Relaxed structures: MnPS3

Biaxial strain was applied to MnPS3 in the (001) plane. Positive strain is tensile. Indices refer to the conventional cell of the ordered crystal (C2/m). The atoms and the rest of the lattice relaxed, so that the only stress is the imposed one.

MnPS3 (C2/m), -1.6% biaxial strain in the (001) plane, spin-polarized, relaxed in rev-vdW-DF2 (VASP):
{"group": "C2/m", "cell": {"a": 5.898, "b": 10.23, "c": 6.728, "beta": 106.85}, "sites": [["Mn", "4g", 0, 0.3321, 0], ["P", "4i", 0.0572, 0, 0.1722], ["S", "4i", 0.2491, 0.5, 0.2517], ["S", "8j", 0.2493, 0.3333, 0.7464]]}

MnPS3 (C2/m), -0.8% biaxial strain in the (001) plane, spin-polarized, relaxed in rev-vdW-DF2 (VASP):
{"group": "C2/m", "cell": {"a": 5.946, "b": 10.313, "c": 6.71, "beta": 107.0}, "sites": [["Mn", "4g", 0, 0.3321, 0], ["P", "4i", 0.0572, 0, 0.1725], ["S", "4i", 0.2497, 0, 0.7491], ["S", "8j", 0.2494, 0.1658, 0.2529]]}

MnPS3 (C2/m), +0.8% biaxial strain in the (001) plane, spin-polarized, relaxed in rev-vdW-DF2 (VASP):
{"group": "C2/m", "cell": {"a": 6.041, "b": 10.479, "c": 6.679, "beta": 107.33}, "sites": [["Mn", "4g", 0, 0.3321, 0], ["P", "4i", 0.0572, 0, 0.173], ["S", "4i", 0.2471, 0, 0.7506], ["S", "8j", 0.2471, 0.1642, 0.2517]]}

MnPS3 (C2/m), +1.6% biaxial strain in the (001) plane, spin-polarized, relaxed in rev-vdW-DF2 (VASP):
{"group": "C2", "cell": {"a": 6.089, "b": 10.562, "c": 6.667, "beta": 107.5}, "sites": [["Mn", "2a", 0, 0.332, 0], ["Mn", "2a", 0, 0.6678, 0], ["P", "4c", 0.0573, 0, 0.1732], ["S", "4c", 0.2457, 0, 0.7513], ["S", "4c", 0.2459, 0.8366, 0.2508], ["S", "4c", 0.246, 0.1634, 0.2509]]}

MnPS3 (C2/m), +1.6% biaxial strain in the (001) plane, other dimensions held, spin-polarized, relaxed in rev-vdW-DF2 (VASP):
{"group": "C2/m", "cell": {"a": 6.09, "b": 10.562, "c": 6.705, "beta": 107.43}, "sites": [["Mn", "4g", 0, 0.3322, 0], ["P", "4i", 0.0571, 0, 0.1723], ["S", "4i", 0.2459, 0, 0.7524], ["S", "8j", 0.2458, 0.1633, 0.2499]]}
